Relaxed structures from a DFT study of Ge on S's site in WS2 (P63/mmc)

They can include metastable forms and reference structures, such as a clean host or a free molecule. Learned potentials proposed many of the starting structures, and made any amorphous part.

A periodic cell (GeS35W18, charge -1, net moment 1 μB), relaxed in HSE06:
54
Lattice="9.5115 0 0 4.7557 8.2372 0 0 0 12.4942" pbc="T T T"
S 1.588 0.913 1.593
S 4.758 0.914 1.595
S 7.927 0.912 1.593
S 3.172 3.658 1.596
S 6.343 3.658 1.595
S 9.514 3.66 1.592
S 4.757 6.404 1.595
S 7.927 6.404 1.595
S 11.099 6.404 1.595
W 3.167 1.823 3.144
W 6.339 1.823 3.144
W 9.509 1.824 3.139
W 4.753 4.569 3.144
W 7.925 4.568 3.143
W 11.093 4.569 3.144
W 6.337 7.316 3.143
W 9.509 7.315 3.142
W 12.679 7.316 3.144
S 1.581 0.916 4.694
S 4.758 0.912 4.691
S 7.936 0.916 4.695
S 3.173 3.658 4.691
S 6.344 3.658 4.691
S 9.513 3.652 4.694
S 4.758 6.404 4.691
S 7.929 6.404 4.689
S 11.099 6.404 4.69
Ge 9.516 1.831 7.639
S 3.177 1.825 7.803
S 6.332 1.825 7.8
S 4.755 4.572 7.806
S 7.918 4.583 7.809
S 11.099 4.58 7.806
S 6.346 7.305 7.807
S 9.511 7.318 7.826
S 12.676 7.312 7.801
W 1.623 0.894 9.348
W 7.906 0.902 9.345
W 3.179 3.663 9.349
W 9.514 3.704 9.349
W 4.757 6.403 9.35
W 4.763 0.925 9.364
W 6.34 3.66 9.35
W 7.926 6.406 9.367
W 11.111 6.406 9.365
S 9.514 1.829 10.844
S 3.177 1.838 10.905
S 6.338 1.839 10.906
S 4.753 4.57 10.897
S 7.907 4.572 10.905
S 11.112 4.573 10.905
S 6.33 7.303 10.905
S 9.513 7.319 10.905
S 12.692 7.309 10.906

A periodic cell (GeS35W18, charge -2), relaxed in HSE06:
54
Lattice="9.5115 0 0 4.7557 8.2372 0 0 0 12.4942" pbc="T T T"
S 1.584 0.916 1.58
S 4.758 0.913 1.582
S 7.93 0.916 1.581
S 3.171 3.657 1.583
S 6.346 3.655 1.581
S 9.514 3.656 1.58
S 4.755 6.408 1.581
S 7.924 6.402 1.583
S 11.1 6.404 1.581
W 3.166 1.821 3.133
W 6.341 1.822 3.133
W 9.509 1.825 3.137
W 4.757 4.572 3.126
W 7.928 4.565 3.131
W 11.092 4.568 3.133
W 6.337 7.321 3.131
W 9.51 7.315 3.131
W 12.679 7.32 3.131
S 1.578 0.917 4.698
S 4.758 0.909 4.684
S 7.935 0.917 4.7
S 9.514 3.647 4.695
S 3.178 3.66 4.68
S 6.341 3.659 4.681
S 4.757 6.403 4.682
S 7.929 6.404 4.679
S 11.098 6.405 4.682
Ge 9.517 1.828 7.515
S 3.157 1.824 7.817
S 6.356 1.825 7.812
S 4.753 4.57 7.817
S 7.928 4.567 7.829
S 11.087 4.564 7.821
S 6.336 7.321 7.827
S 9.511 7.319 7.837
S 12.686 7.33 7.815
W 1.593 0.911 9.368
W 4.766 0.926 9.373
W 7.936 0.919 9.365
W 3.177 3.662 9.365
W 6.337 3.66 9.366
W 9.515 3.67 9.371
W 4.756 6.399 9.367
W 7.927 6.407 9.38
W 11.111 6.409 9.375
S 3.175 1.833 10.914
S 6.343 1.835 10.917
S 9.515 1.829 10.886
S 4.751 4.569 10.916
S 7.91 4.568 10.915
S 11.107 4.573 10.915
S 6.327 7.308 10.915
S 9.516 7.322 10.915
S 12.691 7.316 10.918

A periodic cell (GeS35W18, charge +2), relaxed in HSE06:
54
Lattice="9.5115 0 0 4.7557 8.2372 0 0 0 12.4942" pbc="T T T"
S 1.593 0.909 1.604
S 4.76 0.914 1.616
S 7.922 0.909 1.609
S 3.173 3.655 1.612
S 6.34 3.651 1.612
S 9.514 3.665 1.597
S 4.755 6.401 1.613
S 7.928 6.406 1.611
S 11.099 6.406 1.615
W 9.509 1.827 3.139
W 3.167 1.823 3.161
W 6.338 1.824 3.167
W 4.751 4.566 3.16
W 7.92 4.568 3.152
W 11.092 4.568 3.157
W 6.333 7.314 3.157
W 9.506 7.316 3.161
W 12.68 7.314 3.165
S 1.572 0.922 4.69
S 4.755 0.912 4.705
S 7.949 0.926 4.698
S 3.171 3.661 4.697
S 6.344 3.663 4.699
S 9.51 3.651 4.684
S 4.759 6.404 4.699
S 7.926 6.405 4.697
S 11.095 6.406 4.7
Ge 9.504 1.888 7.26
S 3.109 1.805 7.786
S 6.415 1.835 7.801
S 4.748 4.568 7.8
S 7.921 4.569 7.78
S 11.068 4.554 7.782
S 6.321 7.303 7.774
S 9.513 7.322 7.776
S 12.72 7.324 7.785
W 1.517 0.859 9.348
W 4.764 0.93 9.304
W 8.056 0.919 9.343
W 3.146 3.644 9.32
W 6.364 3.671 9.329
W 4.768 6.425 9.336
W 7.929 6.413 9.322
W 11.106 6.41 9.315
W 9.479 3.687 9.35
S 3.153 1.809 10.858
S 6.371 1.813 10.85
S 9.53 1.855 10.912
S 4.744 4.566 10.862
S 7.913 4.592 10.899
S 11.093 4.587 10.875
S 6.357 7.319 10.902
S 9.521 7.34 10.854
S 12.666 7.337 10.874

A periodic cell (GeS35W18, charge +1, net moment 3 μB), relaxed in DD-RSH-CAM:
54
Lattice="9.5115 0 0 4.7557 8.2372 0 0 0 12.4942" pbc="T T T"
S 1.593 0.911 1.592
S 4.758 0.913 1.6
S 7.925 0.911 1.592
S 3.173 3.658 1.599
S 6.344 3.658 1.597
S 9.515 3.663 1.59
S 4.759 6.404 1.597
S 7.93 6.405 1.6
S 11.099 6.405 1.6
W 3.167 1.823 3.15
W 6.339 1.824 3.149
W 9.509 1.825 3.133
W 4.753 4.569 3.148
W 7.923 4.567 3.147
W 11.094 4.568 3.149
W 6.337 7.315 3.147
W 12.679 7.315 3.148
W 9.508 7.316 3.15
S 1.577 0.919 4.688
S 4.76 0.914 4.696
S 7.94 0.919 4.688
S 9.514 3.648 4.687
S 3.175 3.661 4.693
S 6.345 3.66 4.693
S 4.759 6.405 4.693
S 7.929 6.405 4.694
S 11.1 6.406 4.695
Ge 9.503 1.822 7.334
S 3.148 1.824 7.812
S 6.36 1.828 7.809
S 4.757 4.572 7.822
S 7.93 4.559 7.811
S 11.084 4.554 7.812
S 6.331 7.326 7.81
S 9.507 7.315 7.807
S 12.693 7.331 7.808
W 4.761 0.92 9.35
W 1.575 0.914 9.38
W 7.953 0.926 9.374
W 3.162 3.655 9.358
W 6.362 3.653 9.359
W 9.509 3.654 9.383
W 4.761 6.425 9.359
W 7.929 6.407 9.36
W 11.105 6.407 9.351
S 3.172 1.823 10.912
S 6.34 1.82 10.913
S 9.512 1.828 10.92
S 4.759 4.576 10.896
S 7.926 4.578 10.924
S 11.095 4.577 10.915
S 6.344 7.318 10.923
S 9.512 7.319 10.897
S 12.676 7.322 10.914

A periodic cell (GeS35W18, net moment 2 μB), relaxed in DD-RSH-CAM:
54
Lattice="9.5115 0 0 4.7557 8.2372 0 0 0 12.4942" pbc="T T T"
S 1.591 0.913 1.58
S 4.76 0.915 1.585
S 7.927 0.913 1.581
S 3.175 3.66 1.585
S 6.344 3.659 1.584
S 9.516 3.663 1.579
S 4.759 6.405 1.584
S 7.929 6.405 1.584
S 11.101 6.406 1.585
W 3.168 1.824 3.135
W 6.34 1.824 3.135
W 9.51 1.825 3.125
W 4.754 4.57 3.136
W 7.925 4.569 3.134
W 11.095 4.57 3.135
W 6.339 7.316 3.134
W 9.509 7.316 3.134
W 12.68 7.316 3.135
S 1.582 0.918 4.681
S 4.759 0.914 4.683
S 7.938 0.919 4.681
S 3.175 3.66 4.683
S 6.345 3.66 4.684
S 9.515 3.651 4.681
S 4.76 6.406 4.683
S 7.93 6.405 4.683
S 11.1 6.406 4.683
Ge 9.461 1.784 7.544
S 3.174 1.837 7.814
S 6.32 1.82 7.802
S 4.759 4.574 7.824
S 7.935 4.563 7.823
S 11.104 4.566 7.817
S 6.341 7.331 7.82
S 9.506 7.314 7.83
S 12.665 7.308 7.804
W 1.623 0.936 9.373
W 4.759 0.922 9.373
W 7.901 0.906 9.356
W 6.351 3.642 9.36
W 3.172 3.657 9.369
W 9.543 3.679 9.379
W 4.749 6.421 9.357
W 7.928 6.406 9.372
W 11.105 6.402 9.373
S 3.182 1.835 10.933
S 6.332 1.835 10.924
S 9.507 1.823 10.878
S 4.767 4.581 10.899
S 7.927 4.569 10.92
S 11.108 4.577 10.933
S 6.336 7.323 10.917
S 9.506 7.313 10.918
S 12.687 7.308 10.921

A periodic cell (GeS35W18, charge -1, net moment 1 μB), relaxed in DD-RSH-CAM:
54
Lattice="9.5115 0 0 4.7557 8.2372 0 0 0 12.4942" pbc="T T T"
S 1.589 0.913 1.59
S 4.758 0.914 1.592
S 7.928 0.913 1.59
S 3.173 3.659 1.593
S 6.343 3.658 1.593
S 9.514 3.66 1.589
S 4.758 6.404 1.593
S 7.928 6.404 1.591
S 11.1 6.405 1.592
W 3.167 1.823 3.144
W 6.34 1.823 3.144
W 9.509 1.824 3.138
W 4.754 4.569 3.144
W 7.925 4.568 3.143
W 11.093 4.569 3.144
W 6.338 7.316 3.143
W 9.509 7.316 3.142
W 12.68 7.316 3.143
S 1.581 0.916 4.696
S 4.758 0.912 4.693
S 7.936 0.917 4.697
S 3.173 3.659 4.693
S 6.344 3.658 4.693
S 9.514 3.652 4.696
S 4.759 6.404 4.693
S 7.929 6.405 4.691
S 11.099 6.405 4.692
Ge 9.516 1.831 7.624
S 3.176 1.824 7.802
S 6.332 1.824 7.799
S 4.754 4.572 7.804
S 7.917 4.582 7.808
S 11.098 4.579 7.804
S 6.346 7.305 7.805
S 9.51 7.318 7.824
S 12.675 7.312 7.8
W 1.623 0.893 9.349
W 7.906 0.902 9.347
W 3.179 3.662 9.35
W 4.763 0.926 9.365
W 6.339 3.66 9.351
W 9.514 3.704 9.351
W 4.757 6.403 9.351
W 7.926 6.406 9.368
W 11.111 6.406 9.366
S 9.514 1.828 10.846
S 3.177 1.837 10.908
S 6.337 1.839 10.91
S 4.752 4.57 10.9
S 7.906 4.571 10.909
S 11.112 4.573 10.908
S 6.329 7.302 10.909
S 9.512 7.319 10.908
S 12.692 7.308 10.909

A periodic cell (GeS35W18, charge -2), relaxed in DD-RSH-CAM:
54
Lattice="9.5115 0 0 4.7557 8.2372 0 0 0 12.4942" pbc="T T T"
S 1.585 0.916 1.577
S 4.758 0.914 1.579
S 7.93 0.916 1.578
S 3.171 3.657 1.579
S 6.346 3.656 1.578
S 9.515 3.657 1.577
S 4.757 6.408 1.577
S 7.925 6.403 1.579
S 11.1 6.404 1.578
W 3.167 1.822 3.131
W 6.341 1.823 3.131
W 9.51 1.825 3.135
W 4.756 4.572 3.124
W 7.927 4.566 3.129
W 11.093 4.568 3.13
W 6.337 7.32 3.129
W 9.51 7.315 3.13
W 12.681 7.318 3.129
S 1.581 0.916 4.694
S 4.758 0.91 4.683
S 7.934 0.916 4.696
S 3.177 3.66 4.68
S 6.341 3.659 4.681
S 9.514 3.65 4.692
S 4.758 6.403 4.682
S 7.929 6.405 4.68
S 11.099 6.405 4.682
Ge 9.512 1.829 7.517
S 3.156 1.823 7.816
S 6.353 1.824 7.812
S 4.752 4.57 7.819
S 7.93 4.568 7.828
S 11.087 4.564 7.819
S 6.338 7.322 7.826
S 9.511 7.318 7.835
S 12.684 7.328 7.815
W 1.597 0.91 9.373
W 4.764 0.924 9.374
W 7.931 0.916 9.371
W 3.176 3.661 9.365
W 6.34 3.66 9.367
W 9.516 3.673 9.376
W 4.757 6.402 9.367
W 7.929 6.407 9.381
W 11.108 6.407 9.376
S 3.177 1.835 10.919
S 6.339 1.836 10.921
S 9.514 1.828 10.891
S 4.751 4.568 10.915
S 7.908 4.57 10.92
S 11.11 4.574 10.92
S 6.328 7.305 10.92
S 9.516 7.322 10.917
S 12.69 7.311 10.922

A periodic cell (GeS35W18, charge +2), relaxed in DD-RSH-CAM:
54
Lattice="9.5115 0 0 4.7557 8.2372 0 0 0 12.4942" pbc="T T T"
S 1.593 0.909 1.595
S 4.76 0.914 1.608
S 7.923 0.909 1.6
S 3.173 3.655 1.603
S 6.34 3.651 1.603
S 9.514 3.666 1.588
S 4.756 6.401 1.604
S 7.929 6.407 1.603
S 11.1 6.407 1.606
W 9.509 1.827 3.132
W 7.92 4.568 3.147
W 3.166 1.822 3.155
W 6.338 1.823 3.161
W 4.751 4.566 3.154
W 11.092 4.569 3.151
W 6.333 7.314 3.151
W 9.506 7.316 3.157
W 12.679 7.314 3.159
S 1.571 0.923 4.686
S 4.756 0.913 4.702
S 7.95 0.927 4.693
S 3.172 3.661 4.694
S 6.345 3.663 4.696
S 9.511 3.652 4.679
S 4.759 6.404 4.696
S 7.926 6.405 4.695
S 11.096 6.406 4.698
Ge 9.504 1.894 7.252
S 3.105 1.806 7.789
S 6.417 1.834 7.802
S 4.748 4.567 7.801
S 7.919 4.569 7.785
S 11.07 4.555 7.785
S 6.317 7.303 7.78
S 9.513 7.324 7.777
S 12.722 7.322 7.788
W 4.764 0.931 9.309
W 3.147 3.646 9.327
W 6.36 3.669 9.335
W 4.766 6.42 9.344
W 7.931 6.414 9.328
W 11.105 6.411 9.321
W 1.515 0.858 9.357
W 8.057 0.913 9.352
W 9.482 3.69 9.354
S 3.153 1.81 10.868
S 6.37 1.813 10.861
S 9.527 1.855 10.922
S 4.744 4.564 10.876
S 7.91 4.591 10.905
S 11.095 4.589 10.884
S 6.358 7.318 10.91
S 9.52 7.342 10.862
S 12.665 7.335 10.885
